Crystal record: In4Al3As2Sb5 (R3m)

The starting structure is that of InSb (F-43m), with 3/7 of the In replaced by Al and 2/7 of the Sb replaced by As in one ordered arrangement.

We optimised the atoms and lattice with plane-wave r2SCAN, keeping the symmetry. For comparison we relaxed it with PBEsol, the hybrid r2SCAN0+SOC and the machine-learned potential MACE-MPA-0.

Computing times, on virtual CPUs of a shared AMD EPYC server
Method | k-points | One run
r2SCAN | 8×8×8 | 3.5 min on 2 CPUs
PBEsol | 8×8×8 | 2.3 min on 2 CPUs
r2SCAN+rVV10 | 8×8×8 | 2.1 min on 8 CPUs
r2SCAN0+SOC | 4×4×4 | 6.9 min on 16 CPUs
HSE06 | 8×8×8 | 2.4 min on 16 CPUs
MACE-MPA-0 | n/a | under 1 s on 1 CPU
One run is the wall time to compute the 14-atom cell from scratch, at fixed geometry with those k-points, plus any analysis of its bands, orbitals and charges, which differs between methods. Semilocal runs correct the energies, forces and stresses of r2SCAN0+SOC for a coarse k-mesh, and a single run's time leaves them out.

r2SCAN0 is a global hybrid on r2SCAN.

Method | Formation energy (eV/atom) | Volume per atom (Å³) | Bulk modulus (GPa) | Highest TO phonon at Γ (cm⁻¹)
r2SCAN | −0.276 | 30.74 | n/a | 349
PBEsol | −0.112 | 30.35 | n/a | 343
r2SCAN0+SOC | n/a | 30.09 | n/a | n/a
MACE-MPA-0 | −0.156 | 31.44 | 46 | 309

It has no band gap in r2SCAN.

At 0 K, r2SCAN finds no imaginary vibration at the zone centre.

The crystal is trigonal, R3m (No. 160, hexagonal axes), with a = 4.425 Å, c = 76.120 Å. Its sites are Al 3a (0, 0, 0.1461), 3a (0, 0, 0.8594), 3a (0, 0, 0.5673); As 3a (0, 0, 0.0354), 3a (0, 0, 0.8919); In 3a (0, 0, 0.0007), 3a (0, 0, 0.7130), 3a (0, 0, 0.4310), 3a (0, 0, 0.2831); Sb 3a (0, 0, 0.7502), 3a (0, 0, 0.4682), 3a (0, 0, 0.1813), 3a (0, 0, 0.6023), 3a (0, 0, 0.3200).